Computed properties of Ti2Nb2MoN5 (Cm)

The starting structure is that of TiN (Fm-3m), with 1/5 of the Ti replaced by Mo and 2/5 of the Ti replaced by Nb in one ordered arrangement.

VASP relaxed the cell in PBEsol, with PBE PAW potentials (N, Ti_sv, Nb_sv, Mo_sv), a 520 eV cutoff, Gaussian smearing of 0.1 eV. A copy was also relaxed with the machine-learned potential PET-OMAD-S.

Computing times, on virtual CPUs of a shared server
Method | k-points | One run
PBEsol (VASP) | 11×11×11 | 4.4 min on 12 CPUs
PET-OMAD-S | n/a | 1.7 s on 1 CPU
One run is the wall time to compute the 10-atom cell from scratch, at fixed geometry with those k-points, plus any analysis of its bands, orbitals and charges, which differs between methods.

A machine-learned potential finds that this structure, once disturbed, distorts and gains at least 17 meV per atom. The density of states is a broadened average over interpolated bands, and can be 20% or more from the value at the Fermi level itself.

The crystal is monoclinic (Cm). Its primitive cell in extended XYZ format, in Å:
10
Lattice="0.8417 -2.8714 0 4.4774 2.8716 -0.0008 0.8785 1.8166 6.4789" pbc="T T T"
N 0.765 0.224 1.977
N 5.259 1.542 4.478
N 3.554 1.042 0.626
N 2.737 2.361 3.298
N 2.749 0.806 5.825
Ti 4.357 1.277 2.528
Ti 3.67 2.635 5.178
Nb 2.574 -0.805 1.358
Nb 1.775 0.52 3.944
Mo 1.749 -1.046 6.418

Method | Formation energy (eV/atom) | Volume per atom (Å³) | Bulk modulus (GPa) | Density of states at E_F (states/eV per atom)
PBEsol | −1.355 | 9.90 | n/a | 0.42
PET-OMAD-S | −1.323 | 9.92 | 282 | n/a

It has no band gap in PBEsol, and the states at the Fermi level are mainly Ti d, Nb d and Mo d.

At 0 K, PET-OMAD-S finds it unstable, with imaginary vibration in a supercell of 40 atoms (down to 247i cm⁻¹).